Relaxed structures from a DFT study of Si on Ge's site in GeSe2 (I-42d)

They can include metastable forms and reference structures, such as a clean host or a free molecule. Learned potentials proposed many of the starting structures, and made any amorphous part.

A periodic cell (Ge15Se32Si), relaxed in r2SCAN+rVV10:
48
Lattice="-11.5864 0 0 0 -11.5864 0 -5.7932 -5.7932 9.6418" pbc="T T T"
Ge -5.795 -5.789 0.002
Se -10.21 -10.19 1.145
Se -1.385 -1.405 1.141
Se -4.353 -10.142 1.205
Se -7.234 -7.241 1.205
Se -1.452 -7.235 1.2
Se -10.14 -4.352 1.204
Se -4.35 -4.35 1.212
Se -7.229 -1.449 1.199
Ge -11.61 -8.709 2.386
Ge -5.794 -8.691 2.408
Ge -11.57 -2.877 2.388
Ge -5.789 -2.894 2.409
Se -10.121 -13.034 3.605
Se -4.341 -13.033 3.606
Se -13.043 -10.13 3.625
Se -7.235 -10.131 3.619
Se -10.149 -7.274 3.584
Se -4.346 -7.249 3.612
Se -13.027 -4.312 3.591
Se -7.235 -4.332 3.618
Ge -8.687 -14.48 4.821
Ge -2.893 -14.474 4.809
Ge -8.696 -8.692 4.81
Ge -2.904 -8.684 4.83
Se -13.042 -13.039 6.031
Se -7.247 -13.039 6.031
Se -10.129 -10.14 6.023
Se -4.341 -10.146 6.023
Se -13.061 -7.236 6.05
Se -7.25 -7.248 6.017
Se -10.108 -4.346 6.043
Se -4.336 -4.335 6.014
Ge -14.483 -11.586 7.231
Ge -8.689 -11.586 7.231
Ge -14.499 -5.777 7.246
Ge -8.672 -5.804 7.246
Se -13.03 -15.932 8.434
Se -15.93 -13.024 8.438
Se -10.14 -13.021 8.437
Se -13.032 -10.146 8.432
Se -7.24 -10.144 8.433
Se -10.14 -7.236 8.434
Se -7.188 -15.997 8.489
Se -15.974 -7.176 8.491
Ge -5.795 -11.584 9.641
Ge -11.586 -5.791 9.638
Si -5.795 -5.798 9.636

A periodic cell (Ge15Se32Si, charge +2), relaxed in r2SCAN+rVV10:
48
Lattice="-11.5864 0 0 0 -11.5864 0 -5.7932 -5.7932 9.6418" pbc="T T T"
Ge -5.792 -11.573 0.024
Ge -11.572 -5.786 0
Ge -5.8 -5.798 0.025
Se -1.499 -7.276 1.118
Se -10.072 -4.293 1.127
Se -4.348 -10.11 1.197
Se -7.243 -7.239 1.231
Se -4.356 -4.355 1.221
Se -7.24 -1.474 1.162
Se -0.939 -12.433 1.411
Se -10.675 -10.803 1.432
Ge -5.818 -8.711 2.422
Ge -5.766 -2.857 2.395
Ge -11.816 -8.673 2.501
Ge -11.373 -2.923 2.502
Se -10.074 -7.398 3.378
Se -13.105 -4.219 3.376
Se -4.289 -12.948 3.511
Se -7.253 -10.216 3.574
Se -4.408 -7.248 3.659
Se -7.156 -4.316 3.658
Se -10.054 -13.061 3.796
Se -13.14 -10.102 3.798
Ge -2.859 -14.367 4.742
Ge -8.72 -8.803 4.767
Ge -8.583 -14.52 4.923
Ge -3.009 -8.632 4.954
Se -7.326 -7.248 5.886
Se -4.265 -4.304 5.886
Se -13.001 -13.029 6.037
Se -10.165 -10.154 6.05
Se -12.991 -7.229 6.021
Se -10.167 -4.324 5.997
Se -7.213 -13.021 6.128
Se -4.385 -10.192 6.101
Ge -8.769 -5.846 7.124
Ge -14.388 -5.695 7.115
Ge -14.473 -11.619 7.261
Ge -8.701 -11.562 7.283
Se -7.211 -15.921 8.214
Se -15.947 -7.236 8.168
Se -13.035 -10.165 8.441
Se -13.106 -15.915 8.539
Se -15.932 -13.063 8.481
Se -10.14 -13.023 8.451
Se -7.234 -10.109 8.486
Se -10.044 -7.223 8.545
Si -5.796 -5.806 9.06

A periodic cell (Ge15Se32Si, charge -2), relaxed in r2SCAN+rVV10:
48
Lattice="-11.5864 0 0 0 -11.5864 0 -5.7932 -5.7932 9.6418" pbc="T T T"
Ge -5.876 -5.88 0.012
Si -0.099 -0.107 0.029
Ge -11.472 -5.694 0.052
Se -7.142 -1.449 1.048
Se -10.287 -10.204 1.069
Se -1.38 -7.234 1.092
Se -4.405 -4.364 1.102
Se -1.417 -1.464 1.229
Se -4.339 -10.099 1.299
Se -7.257 -7.263 1.288
Se -10.131 -4.325 1.371
Ge -5.773 -2.88 2.343
Ge -11.618 -8.706 2.357
Ge -5.821 -8.697 2.701
Ge -11.59 -2.872 2.766
Se -9.766 -12.701 3.482
Se -7.566 -10.434 3.471
Se -4.069 -6.995 3.484
Se -13.384 -4.613 3.486
Se -4.334 -13.098 3.611
Se -10.148 -7.351 3.613
Se -7.211 -4.23 3.633
Se -13.033 -10.056 3.67
Ge -8.604 -14.261 4.794
Ge -8.748 -8.886 4.779
Ge -14.457 -8.517 4.816
Ge -2.966 -3.07 4.788
Se -7.243 -7.331 5.821
Se -13.053 -13.111 5.856
Se -4.341 -10.087 5.889
Se -10.06 -4.269 5.863
Se -7.171 -13.048 6.245
Se -10.16 -10.111 6.23
Se -13.04 -7.242 6.231
Se -4.409 -4.293 6.218
Ge -8.65 -5.815 7.044
Ge -14.484 -11.602 7.06
Ge -8.666 -11.579 7.345
Ge -14.521 -5.767 7.348
Se -15.927 -12.956 8.345
Se -13.042 -10.229 8.343
Se -10.158 -7.156 8.271
Se -7.195 -16.089 8.4
Se -13.06 -15.89 8.514
Se -10.122 -13.062 8.496
Se -7.24 -10.107 8.541
Se -15.969 -7.222 8.563
Ge -11.478 -17.276 9.63

A periodic cell (Ge15Se32Si, charge -1, net moment 1 μB), relaxed in r2SCAN+rVV10:
48
Lattice="-11.5864 0 0 0 -11.5864 0 -5.7932 -5.7932 9.6418" pbc="T T T"
Ge -11.526 -5.768 0.019
Ge -5.832 -5.817 0.007
Si -0.052 -0.038 0.005
Se -10.247 -10.184 1.111
Se -7.189 -1.45 1.132
Se -4.335 -10.136 1.217
Se -7.252 -7.244 1.232
Se -1.415 -7.241 1.165
Se -4.372 -4.35 1.168
Se -1.401 -1.424 1.172
Se -10.13 -4.351 1.261
Ge -11.612 -8.71 2.391
Ge -5.777 -2.881 2.386
Ge -5.805 -8.709 2.485
Ge -11.569 -2.873 2.541
Se -7.382 -10.244 3.54
Se -13.208 -4.441 3.538
Se -4.345 -13.052 3.624
Se -9.946 -12.876 3.564
Se -10.158 -7.3 3.617
Se -4.251 -7.167 3.563
Se -7.211 -4.281 3.634
Se -13.033 -10.112 3.654
Ge -8.65 -14.383 4.817
Ge -8.709 -8.762 4.803
Ge -2.899 -8.63 4.823
Ge -2.917 -2.955 4.803
Se -7.236 -7.271 5.936
Se -13.04 -13.058 5.96
Se -4.346 -10.129 5.977
Se -10.094 -4.319 5.956
Se -7.21 -13.054 6.149
Se -10.132 -10.115 6.128
Se -13.072 -7.241 6.124
Se -4.37 -4.31 6.102
Ge -14.484 -11.601 7.165
Ge -8.663 -5.806 7.151
Ge -8.672 -11.58 7.288
Ge -14.513 -5.764 7.29
Se -10.148 -7.22 8.333
Se -7.205 -16.025 8.445
Se -15.927 -13.021 8.385
Se -13.051 -10.175 8.402
Se -13.037 -15.918 8.47
Se -10.133 -13.03 8.469
Se -7.235 -10.136 8.498
Se -15.973 -7.19 8.523
Ge -11.532 -17.353 9.615

A periodic cell (Ge15Se32Si, charge -2), relaxed in r2SCAN+rVV10 with forces of up to 0.11 eV/Å left:
48
Lattice="-11.5864 0 0 0 -11.5864 0 -5.7932 -5.7932 9.6418" pbc="T T T"
Si -11.584 -11.598 0.142
Ge -5.792 -5.761 0.109
Se -4.437 -10.113 1.067
Se -1.357 -7.209 1.106
Se -10.194 -4.335 1.111
Se -7.151 -1.43 1.132
Se -10.163 -10.181 1.24
Se -7.272 -7.201 1.283
Se -4.311 -4.336 1.296
Se -1.427 -1.384 1.276
Ge -5.889 -8.771 2.417
Ge -11.515 -8.595 2.417
Ge -11.66 -2.978 2.447
Ge -5.682 -2.771 2.452
Se -10.112 -13.107 3.524
Se -13.027 -10.054 3.525
Se -4.341 -7.312 3.479
Se -7.211 -4.251 3.526
Se -4.283 -12.992 3.714
Se -7.271 -10.127 3.721
Se -10.121 -7.223 3.696
Se -13.052 -4.305 3.756
Ge -2.904 -8.672 4.777
Ge -8.67 -2.889 4.803
Ge -8.681 -8.647 5.11
Ge -14.49 -14.448 5.2
Se -12.74 -12.659 5.907
Se -10.368 -10.395 5.896
Se -6.953 -6.915 5.903
Se -4.685 -4.686 5.888
Se -7.311 -13.04 6.086
Se -4.263 -10.106 6.06
Se -13.16 -7.229 6.083
Se -10.024 -4.335 6.084
Ge -8.848 -11.609 7.222
Ge -14.285 -11.494 7.207
Ge -14.722 -5.827 7.226
Ge -8.482 -5.737 7.24
Se -13.11 -15.959 8.274
Se -15.83 -13.007 8.257
Se -7.274 -10.146 8.298
Se -10.054 -7.223 8.271
Se -10.119 -13.038 8.625
Se -13.056 -10.063 8.641
Se -7.197 -15.956 8.701
Se -15.966 -7.229 8.702
Ge -5.749 -11.58 9.472
Ge -11.586 -5.796 9.459

A periodic cell (Ge15Se32Si, charge -2), relaxed in r2SCAN+rVV10 with forces of up to 0.11 eV/Å left:
48
Lattice="-11.5864 0 0 0 -11.5864 0 -5.7932 -5.7932 9.6418" pbc="T T T"
Se -10.214 -10.272 0.955
Se -1.432 -7.192 1.035
Se -4.353 -4.395 1.019
Se -7.2 -1.345 1.009
Se -1.467 -1.346 1.344
Se -4.283 -10.127 1.401
Se -7.265 -7.186 1.401
Se -10.121 -4.34 1.365
Ge -11.597 -8.729 2.204
Ge -5.78 -2.864 2.202
Ge -5.775 -8.664 2.512
Ge -11.595 -2.851 2.477
Se -7.254 -4.231 3.448
Se -4.348 -13.1 3.521
Se -13.046 -10.054 3.509
Se -10.155 -7.346 3.478
Se -13.029 -4.341 3.644
Se -10.151 -12.98 3.674
Se -7.232 -10.157 3.654
Se -4.359 -7.191 3.716
Ge -8.588 -14.373 4.806
Ge -8.776 -8.765 4.808
Ge -2.996 -2.978 4.83
Ge -14.379 -8.572 4.861
Se -13.111 -13.047 5.925
Se -4.264 -10.149 5.882
Se -7.311 -7.249 5.904
Se -10.037 -4.332 5.883
Se -7.238 -12.989 6.116
Se -10.155 -10.144 6.096
Se -4.36 -4.378 6.098
Se -13.063 -7.198 6.195
Ge -14.484 -11.575 7.176
Ge -8.677 -5.784 7.169
Ge -8.716 -11.577 7.496
Ge -14.501 -5.727 7.625
Se -12.658 -15.547 8.292
Se -10.447 -13.283 8.303
Se -6.995 -9.89 8.308
Se -13.039 -10.203 8.44
Se -16.336 -7.451 8.357
Se -10.143 -7.117 8.441
Se -7.218 -16.049 8.484
Se -15.916 -12.941 8.461
Ge -11.522 -17.127 9.596
Ge -11.643 -11.737 9.61
Ge -17.344 -11.411 9.608
Si -5.883 -5.965 9.592

A periodic cell (Ge31Se64Si), relaxed in r2SCAN+rVV10:
96
Lattice="0 -11.5864 -9.6418 -11.5864 0 -9.6418 11.5864 0 -9.6418" pbc="T T T"
Se -1.463 -10.137 -25.319
Ge -2.898 -8.693 -24.101
Ge 2.886 -8.696 -24.116
Se -4.341 -10.135 -22.896
Se 1.455 -10.142 -22.899
Se -1.462 -7.242 -22.899
Ge -2.897 -11.582 -21.695
Se 4.348 -10.151 -20.49
Se -7.241 -10.145 -20.486
Se -1.448 -10.149 -20.486
Se -4.345 -7.227 -20.49
Se 1.449 -7.226 -20.496
Se -1.449 -4.356 -20.488
Ge -5.793 -11.585 -19.284
Ge -5.793 -5.794 -19.279
Ge 0.001 -5.793 -19.285
Se -10.199 -10.185 -18.133
Se -4.358 -10.137 -18.078
Se 1.44 -10.137 -18.082
Se 7.232 -10.137 -18.082
Se -7.236 -7.237 -18.073
Se -1.441 -7.236 -18.077
Se 4.352 -7.239 -18.083
Se -4.355 -4.347 -18.074
Se 1.444 -4.347 -18.086
Se -1.388 -1.403 -18.137
Ge -5.796 -8.689 -16.874
Ge 0.003 -8.686 -16.88
Ge 5.793 -8.686 -16.88
Ge 11.569 -8.711 -16.897
Ge 0.017 -2.874 -16.898
Se -7.246 -10.129 -15.676
Se -1.444 -10.122 -15.674
Se 4.345 -10.121 -15.674
Se -10.145 -7.273 -15.702
Se -4.345 -7.263 -15.657
Se 1.451 -7.252 -15.67
Se 7.242 -7.256 -15.666
Se -7.241 -4.321 -15.662
Se -1.44 -4.309 -15.7
Se 4.346 -4.328 -15.672
Se -4.342 -1.454 -15.671
Se 1.461 -1.452 -15.671
Ge -2.891 -8.696 -14.452
Ge 2.895 -8.69 -14.463
Ge -2.89 -2.89 -14.472
Ge 2.9 -2.894 -14.46
Se 1.443 -10.125 -13.256
Se -7.265 -7.242 -13.274
Se -1.453 -7.244 -13.256
Se 4.332 -7.24 -13.26
Se -10.137 -4.341 -13.257
Se -4.329 -4.343 -13.272
Se 1.456 -4.341 -13.259
Se 7.25 -4.342 -13.259
Se -1.459 -1.444 -13.258
Se 4.339 -1.447 -13.256
Se -4.316 -10.141 -13.228
Se -7.275 -1.442 -13.23
Ge -8.692 -5.789 -12.061
Ge -2.895 -5.792 -12.061
Ge 2.898 -5.787 -12.054
Ge 8.688 -5.791 -12.054
Ge 2.898 -0.001 -12.053
Ge 2.874 -11.568 -12.037
Ge 8.71 -0.016 -12.038
Se -4.348 -7.227 -10.86
Se 1.449 -7.228 -10.854
Se -7.238 -4.358 -10.855
Se -4.348 -1.434 -10.854
Se -1.4 -10.202 -10.802
Se -1.449 -4.359 -10.849
Se 4.346 -4.356 -10.843
Se -10.187 -1.384 -10.8
Se 1.449 -1.437 -10.849
Se 7.239 -1.442 -10.849
Ge -5.793 -5.794 -9.645
Ge -0.001 -5.795 -9.643
Ge 0.001 -0.001 -9.641
Ge 5.795 -0.001 -9.642
Se -1.447 -7.24 -8.442
Se -4.354 -4.345 -8.443
Se 1.436 -4.349 -8.436
Se -7.234 -1.447 -8.441
Se -1.443 -1.446 -8.44
Se 4.354 -1.446 -8.436
Ge -5.792 -2.896 -7.24
Ge -0.003 -2.896 -7.237
Ge 5.796 -2.892 -7.232
Se -1.452 -4.331 -6.032
Se -4.347 -1.462 -6.029
Se 1.444 -1.462 -6.027
Ge -2.897 -2.894 -4.822
Ge 2.891 -2.891 -4.811
Se -1.446 -1.459 -3.616
Si -0.001 0.001 -0.002

A periodic cell (Ge31Se64Si, charge -2), relaxed in r2SCAN+rVV10:
96
Lattice="0 -11.5864 -9.6418 -11.5864 0 -9.6418 11.5864 0 -9.6418" pbc="T T T"
Se -1.459 -10.174 -25.352
Ge 2.853 -8.905 -24.142
Ge -2.859 -8.717 -24.113
Se -4.273 -10.205 -22.936
Se -1.445 -7.247 -22.906
Se 1.413 -10.131 -22.717
Ge -2.894 -5.802 -21.689
Se -7.226 -10.152 -20.525
Se -1.454 -10.241 -20.541
Se 1.429 -7.259 -20.543
Se -4.367 -7.242 -20.52
Se -1.443 -4.362 -20.497
Se 4.33 -10.13 -20.392
Ge -5.704 -11.535 -19.313
Ge 5.782 -5.815 -19.257
Ge 0.084 -5.739 -19.28
Ge 5.8 -11.584 -19.248
Se -10.242 -10.156 -18.275
Se -1.389 -7.275 -18.207
Se -4.42 -4.34 -18.205
Se 1.439 -10.154 -18.064
Se -4.361 -10.09 -18.06
Se -1.365 -1.449 -18.109
Se 7.24 -10.168 -18.013
Se -7.23 -7.284 -18.044
Se 4.344 -7.232 -18.016
Se 1.424 -4.309 -18.026
Ge -0.001 -8.671 -16.898
Ge 11.571 -8.749 -16.932
Ge -5.807 -2.939 -16.894
Ge 5.797 -8.695 -16.847
Ge -5.807 -8.707 -16.62
Ge 0.006 -2.882 -16.559
Se -7.536 -10.421 -15.83
Se -4.069 -7.032 -15.813
Se -1.792 -4.638 -15.848
Se 1.828 -1.131 -15.837
Se -10.16 -7.385 -15.658
Se 1.445 -7.227 -15.696
Se -7.258 -4.377 -15.691
Se -1.433 -10.052 -15.629
Se 4.343 -10.116 -15.634
Se 7.254 -7.272 -15.64
Se 4.372 -4.222 -15.629
Se -4.374 -1.574 -15.618
Ge 2.867 -8.671 -14.47
Ge -2.861 -8.533 -14.477
Ge -2.939 -3.124 -14.503
Ge -8.675 -2.933 -14.458
Ge 8.662 -2.872 -14.461
Ge 2.956 -2.668 -14.5
Se -7.241 -7.373 -13.408
Se 1.443 -4.198 -13.415
Se -1.43 -1.593 -13.414
Se 1.445 -10.142 -13.273
Se -4.337 -10.046 -13.34
Se 4.276 -7.177 -13.295
Se -10.089 -4.421 -13.282
Se 7.25 -4.347 -13.258
Se -7.272 -1.465 -13.236
Se -1.416 -7.279 -13.081
Se -4.393 -4.34 -13.076
Se 4.405 -1.47 -13.054
Ge 2.833 -5.666 -12.151
Ge -2.828 -0.131 -12.155
Ge -2.927 -11.502 -12.084
Ge -8.648 -5.928 -12.132
Ge -2.908 -5.813 -11.984
Ge 2.909 -0.003 -11.971
Se 1.456 -7.151 -10.909
Se -7.262 -4.45 -10.892
Se 4.339 -4.337 -10.911
Se -4.34 -1.458 -10.918
Se 7.25 -1.385 -10.866
Se -1.4 -10.184 -10.839
Se -4.342 -7.267 -10.769
Se -1.479 -4.346 -10.777
Se 1.474 -1.464 -10.767
Se -10.204 -1.399 -10.821
Ge 5.704 -5.852 -9.665
Si 11.512 -0.057 -9.652
Ge 0.003 -5.783 -9.63
Ge 0 -0.02 -9.619
Se -7.166 -1.473 -8.582
Se -1.44 -7.233 -8.434
Se -4.346 -4.365 -8.436
Se 1.445 -4.37 -8.39
Se -1.449 -1.437 -8.389
Se 4.351 -1.444 -8.415
Ge -5.775 -2.871 -7.27
Ge -0.001 -2.902 -7.216
Se -4.336 -1.426 -6.057
Se -1.46 -4.316 -6.002
Se 1.451 -1.483 -5.997
Se -1.502 -1.409 -3.624
Ge 2.872 -0.001 -2.395

A periodic cell (Ge31Se64Si, charge -1, net moment 1 μB), relaxed in r2SCAN+rVV10:
96
Lattice="0 -11.5864 -9.6418 -11.5864 0 -9.6418 11.5864 0 -9.6418" pbc="T T T"
Se -1.467 -10.156 -25.326
Ge -2.896 -8.705 -24.111
Ge 2.886 -8.736 -24.121
Se -4.318 -10.174 -22.917
Se -1.472 -7.254 -22.895
Se 1.461 -10.121 -22.835
Ge 8.686 -11.581 -21.679
Ge -2.903 -5.795 -21.686
Ge 2.872 -5.839 -21.706
Se -7.238 -10.156 -20.52
Se -1.454 -10.191 -20.534
Se 1.403 -7.257 -20.52
Se -4.381 -7.237 -20.518
Se -1.475 -4.365 -20.46
Se 4.327 -10.138 -20.433
Ge 0.022 -5.777 -19.261
Ge 5.763 -5.807 -19.272
Se -10.227 -10.177 -18.186
Se -4.358 -10.128 -18.102
Se 1.417 -10.15 -18.071
Se -7.258 -7.268 -18.087
Se -1.446 -7.269 -18.124
Se -4.406 -4.374 -18.111
Se 1.413 -4.346 -18.054
Se -1.409 -1.41 -18.144
Se 7.223 -10.162 -18.038
Se 4.329 -7.235 -18.039
Ge -5.811 -8.708 -16.858
Ge -0.026 -8.692 -16.879
Ge 5.776 -8.699 -16.862
Ge 11.566 -8.731 -16.906
Ge -0.019 -2.875 -16.714
Se -1.705 -4.508 -15.769
Se 1.706 -1.284 -15.758
Se -7.304 -10.189 -15.724
Se -1.466 -10.124 -15.657
Se 4.326 -10.133 -15.655
Se -10.155 -7.305 -15.692
Se 1.417 -7.251 -15.674
Se 7.224 -7.265 -15.654
Se -4.327 -7.236 -15.701
Se -7.281 -4.352 -15.679
Se 4.369 -4.295 -15.639
Se -4.399 -1.511 -15.635
Ge -2.92 -8.683 -14.458
Ge 2.865 -8.689 -14.47
Ge -2.955 -3.022 -14.491
Ge -8.714 -2.917 -14.452
Ge 8.667 -2.891 -14.464
Ge 2.935 -2.785 -14.482
Se -1.465 -1.531 -13.355
Se -4.35 -10.148 -13.257
Se 1.434 -10.133 -13.252
Se -7.265 -7.256 -13.303
Se 4.289 -7.218 -13.28
Se 7.241 -4.353 -13.259
Se 1.442 -4.273 -13.347
Se -1.49 -7.276 -13.204
Se -10.15 -4.365 -13.249
Se -4.408 -4.342 -13.153
Se -7.296 -1.455 -13.241
Se 4.386 -1.475 -13.131
Ge 2.838 -5.743 -12.113
Ge -2.863 -0.067 -12.121
Ge -2.942 -5.818 -12.033
Ge 2.912 0.001 -12.025
Se 1.423 -7.205 -10.893
Se -7.281 -4.393 -10.85
Se 4.305 -4.354 -10.876
Se -4.338 -1.459 -10.898
Se -1.397 -10.189 -10.842
Se -4.373 -7.26 -10.809
Se -1.479 -4.37 -10.849
Se -10.201 -1.393 -10.781
Se 1.445 -1.445 -10.844
Se 7.236 -1.43 -10.834
Ge -0.024 -5.798 -9.651
Ge 5.737 -5.813 -9.671
Ge -5.763 0.001 -9.687
Ge -0.007 -0.012 -9.649
Ge 5.785 -0.004 -9.619
Si 11.529 -0.025 -9.638
Se -4.373 -4.349 -8.453
Se -7.211 -1.44 -8.492
Se -1.453 -7.245 -8.434
Se 1.417 -4.357 -8.438
Se -1.452 -1.453 -8.442
Se 4.335 -1.46 -8.441
Ge -5.798 -2.887 -7.248
Ge -0.018 -2.905 -7.234
Ge 5.766 -2.92 -7.238
Se -1.474 -4.334 -6.029
Se 1.429 -1.474 -6.02
Se -4.347 -1.448 -6.045
Se -1.478 -1.458 -3.608
Ge 2.853 -0.005 -2.388

A periodic cell (Ge31Se64Si, charge -2), relaxed in r2SCAN+rVV10:
96
Lattice="0 -11.5864 -9.6418 -11.5864 0 -9.6418 11.5864 0 -9.6418" pbc="T T T"
Se -1.454 -10.123 -25.308
Se -4.367 -10.133 -22.928
Se 1.477 -10.146 -22.903
Se -1.543 -7.254 -22.882
Ge -2.916 -11.558 -21.714
Se -7.39 -10.124 -20.65
Se -1.546 -4.333 -20.62
Se 4.401 -10.191 -20.533
Se -1.447 -10.145 -20.503
Se 1.402 -7.192 -20.527
Se -4.311 -7.259 -20.321
Ge -5.917 -11.526 -19.402
Ge -0.096 -5.754 -19.368
Ge 0.007 -11.581 -19.286
Ge 5.791 -5.798 -19.287
Ge -5.78 -5.773 -19.22
Si -0.006 -0.014 -19.196
Se -4.431 -10.142 -18.17
Se -10.179 -10.206 -18.059
Se 1.458 -10.135 -18.102
Se 7.242 -10.12 -18.146
Se -1.433 -7.26 -18.142
Se 4.345 -7.24 -18.092
Se 1.379 -4.369 -18.126
Se -7.236 -7.215 -18.018
Se -4.327 -4.342 -18.005
Se -1.418 -1.396 -18.045
Ge 5.72 -8.773 -16.881
Ge -5.795 -8.699 -16.878
Ge 0.086 -8.61 -16.879
Ge 0.005 -2.895 -16.879
Se -1.459 -10.079 -15.818
Se 7.252 -7.299 -15.806
Se 4.345 -4.278 -15.806
Se -10.156 -7.268 -15.667
Se -4.345 -7.271 -15.664
Se -7.235 -4.314 -15.669
Se 1.452 -1.463 -15.67
Se -7.215 -10.143 -15.647
Se 4.301 -10.116 -15.62
Se 1.516 -7.283 -15.613
Se -1.426 -4.324 -15.647
Se -4.378 -1.432 -15.615
Ge -8.685 -8.698 -14.478
Ge -2.845 -8.695 -14.496
Ge 8.652 -8.684 -14.497
Ge -2.897 -2.885 -14.468
Ge 2.939 -2.893 -14.498
Ge 8.696 -2.882 -14.212
Ge 2.903 -8.709 -14.108
Se 1.118 -10.512 -13.417
Se 4.646 -6.892 -13.42
Se 7.013 -4.614 -13.41
Se -7.267 -7.229 -13.275
Se -1.414 -7.236 -13.295
Se -10.171 -4.361 -13.303
Se -4.315 -4.35 -13.261
Se -1.47 -1.436 -13.254
Se 4.375 -1.432 -13.306
Se -4.207 -10.122 -13.203
Se 1.565 -4.319 -13.224
Se -7.387 -1.473 -13.19
Ge -2.683 -11.563 -12.064
Ge -8.713 -5.773 -12.079
Ge -2.872 -5.819 -12.078
Ge 8.524 -5.823 -12.088
Ge 3.114 -5.746 -12.094
Ge 2.923 -0.023 -12.076
Se 1.584 -7.253 -11.002
Se 7.355 -1.46 -10.989
Se -4.342 -7.232 -10.867
Se -7.245 -4.361 -10.867
Se -1.393 -4.406 -10.888
Se -4.406 -1.386 -10.897
Se 1.45 -1.434 -10.869
Se 4.326 -4.293 -10.664
Se -1.415 -10.166 -10.617
Se -10.183 -1.454 -10.6
Ge 0.118 -5.852 -9.751
Ge 5.907 -0.039 -9.734
Se -1.367 -7.23 -8.509
Se -4.348 -4.332 -8.476
Se 1.446 -4.343 -8.513
Se -1.442 -1.456 -8.475
Se -7.241 -1.445 -8.514
Se 4.429 -1.423 -8.497
Ge -0.062 -2.979 -7.264
Ge -5.731 -2.812 -7.265
Ge -0.005 -8.703 -7.247
Ge 5.802 -2.873 -7.222
Se 1.456 -1.515 -6.17
Se -1.507 -4.32 -6.012
Se -4.299 -1.462 -6.006
Ge 2.852 -2.898 -4.851
Se -1.177 -1.16 -3.776
Ge 2.645 -0.048 -2.424

A periodic cell (Ge31Se64Si, charge -2), relaxed in r2SCAN+rVV10:
96
Lattice="0 -11.5864 -9.6418 -11.5864 0 -9.6418 11.5864 0 -9.6418" pbc="T T T"
Se -1.445 -10.14 -25.392
Ge 2.896 -8.708 -24.111
Se -4.265 -10.126 -23.051
Se 1.452 -10.118 -22.868
Se -1.453 -7.172 -22.903
Ge 2.896 -11.581 -21.688
Ge -2.882 -11.534 -21.74
Ge -2.897 -5.787 -21.482
Ge -8.68 -11.546 -21.304
Se -6.834 -9.771 -20.652
Se -4.596 -7.466 -20.645
Se -1.211 -4.12 -20.63
Se 4.353 -10.159 -20.479
Se -1.43 -10.097 -20.536
Se 1.453 -7.137 -20.471
Ge -0.021 -11.545 -19.299
Ge -5.724 -11.326 -19.332
Ge -5.813 -5.96 -19.312
Ge 0.022 -5.622 -19.315
Si -0.071 -0.213 -19.333
Se -10.177 -10.331 -18.309
Se -1.464 -7.133 -18.195
Se -4.326 -4.444 -18.201
Se 1.397 -10.073 -18.107
Se 7.231 -10.129 -18.102
Se 4.35 -7.228 -18.094
Se -4.27 -10.137 -17.882
Se -7.25 -7.207 -17.902
Se 1.469 -4.359 -17.932
Se -1.465 -1.369 -17.936
Ge -11.523 -8.834 -17.014
Ge 5.788 -8.684 -16.88
Ge -0.042 -8.579 -16.942
Ge -5.745 -2.994 -16.946
Ge -5.765 -8.676 -16.795
Ge -0.004 -2.872 -16.837
Se -10.134 -7.355 -15.776
Se 4.342 -4.235 -15.76
Se -1.426 -10.053 -15.7
Se 4.345 -10.125 -15.681
Se 1.465 -7.236 -15.724
Se 7.263 -7.235 -15.723
Se -7.256 -4.324 -15.717
Se -4.357 -1.512 -15.719
Se -7.209 -10.147 -15.612
Se -4.351 -7.22 -15.563
Se -1.434 -4.329 -15.624
Se 1.436 -1.423 -15.623
Ge 2.822 -8.748 -14.459
Ge 8.785 -8.618 -14.514
Ge -2.899 -2.888 -14.458
Ge 2.899 -2.871 -14.466
Ge 8.604 -2.941 -14.51
Ge -2.87 -8.67 -14.429
Se 4.298 -7.196 -13.413
Se -10.096 -4.362 -13.414
Se -7.273 -7.244 -13.261
Se 1.473 -4.322 -13.25
Se -1.454 -1.438 -13.266
Se 1.487 -10.166 -13.191
Se -4.305 -10.125 -13.23
Se -1.433 -7.25 -13.194
Se 7.256 -4.381 -13.249
Se -4.332 -4.305 -13.208
Se 4.34 -1.456 -13.227
Se -7.289 -1.386 -13.187
Ge 2.912 -5.812 -12.09
Ge -8.708 -5.749 -12.1
Ge 8.7 -0.049 -12.075
Ge -2.889 -5.779 -12.038
Se 1.465 -7.25 -10.881
Se -7.249 -4.315 -10.9
Se -10.551 -1.687 -10.95
Se 7.222 -1.476 -10.892
Se -1.444 -10.298 -10.766
Se -4.354 -7.202 -10.838
Se -1.434 -4.358 -10.824
Se 4.345 -4.435 -10.818
Se 1.439 -1.413 -10.834
Se -4.318 -1.306 -10.823
Ge -5.829 -5.757 -9.669
Ge 0.042 -5.804 -9.658
Ge 5.818 -0.021 -9.658
Se -7.248 -1.278 -8.623
Se -1.374 -7.297 -8.488
Se -4.419 -4.265 -8.489
Se 4.401 -1.493 -8.463
Se -1.437 -1.429 -8.454
Se 1.449 -4.334 -8.442
Ge -5.863 -2.748 -7.356
Ge 0.005 -2.877 -7.236
Se -1.472 -4.327 -6.084
Se -4.356 -1.428 -6.102
Se 1.447 -1.435 -6.038
Ge 2.971 -2.81 -4.812
Se -1.508 -1.448 -3.755
